ZrTiGeS6 (P3m1)

ZrTiGeS6 was modelled from ZrTiSnS6 (P3m1; itself made from SnS2 by substitution) by replacing Sn by Ge.

We optimised the atoms and lattice with plane-wave r2SCAN+D3(BJ) in our DFT code, keeping the symmetry. We then ran G0W0@HSE06 (VASP) on the result.

Computing times, on virtual CPUs of a shared AMD EPYC server
Method | k-points | One run
r2SCAN+D3(BJ) (our DFT code) | 9×9×2 | 56 s on 1 CPU
r2SCAN (GPAW) | 9×9×2 | not given
MGGAC (VASP) | 9×9×2 | not given
HSE06+D3(BJ) (our DFT code) | 9×9×2 | 57 s on 4 CPUs
G0W0@HSE06 (VASP) | 5×5×1 | not given
PBEsol+DMFT (w2dynamics) | 12×12×2 | not given
One run is the wall time to compute the 9-atom cell from scratch, at fixed geometry with those k-points, plus any analysis of its bands, orbitals and charges, which differs between methods. DMFT's k-points and times are for primitive cells, which can have fewer atoms, and one run covers its bands and all the iterations of its loop.

The G0W0@HSE06 k-mesh misses a band edge, which was reached by a step of 0.18 eV along the r2SCAN+D3(BJ) bands. The formation energy's elemental references include the S8 molecule.

data_ZrTiGeS6
_symmetry_space_group_name_H-M 'P3m1'
_symmetry_Int_Tables_number 156
_cell_length_a 3.5
_cell_length_b 3.5
_cell_length_c 17.323
_cell_angle_alpha 90
_cell_angle_beta 90
_cell_angle_gamma 120
loop_
_atom_site_label
_atom_site_fract_x
_atom_site_fract_y
_atom_site_fract_z
S1 0.3333 0.6667 0.081
S2 0.6667 0.3333 0.252
S3 0.3333 0.6667 0.4084
S4 0.6667 0.3333 0.58
S5 0.3333 0.6667 0.7553
S6 0.6667 0.3333 0.9233
Ti1 0 0 0.0021
Zr1 0 0 0.6677
Ge1 0 0 0.3302

Property | Method and value
Band gap (eV) | r2SCAN+D3(BJ) gives 0.42, G0W0@HSE06 gives 1.23
Formation energy (eV/atom) | r2SCAN+D3(BJ) gives −1.247
Volume per atom (Å³) | r2SCAN+D3(BJ) gives 20.42

In r2SCAN+D3(BJ) the gap is indirect; the valence edge is mainly S p; the conduction edge is mainly S p, Ti d and Ge s. Local-orbital PBEsol in the program CP2K disagrees on the band gap, giving 0.06 eV. LDA in the program GPAW disagrees on the band gap, giving 0.06 eV. The hybrid MN12-SX in the program VASP has no result, as it failed a test of convergence. evGW0@r2SCAN in the program VASP has no result, as its cycles of GW didn't settle. Dynamical mean-field theory (PBEsol+DMFT in w2dynamics; U = 3.7 eV and J = 0.57 eV on Ti d; a static U of 3 eV on S p) describes the paramagnet at 600 K. Such results depend on U and J, and a gap is typically 0.6 eV off. The paramagnet is an insulator, whose states are 3% Ti d just below the gap and 59% just above. It has a gap of about 0.4 eV and no large unscreened d moment.

At 0 K, r2SCAN+D3(BJ) finds no imaginary vibration at the zone centre.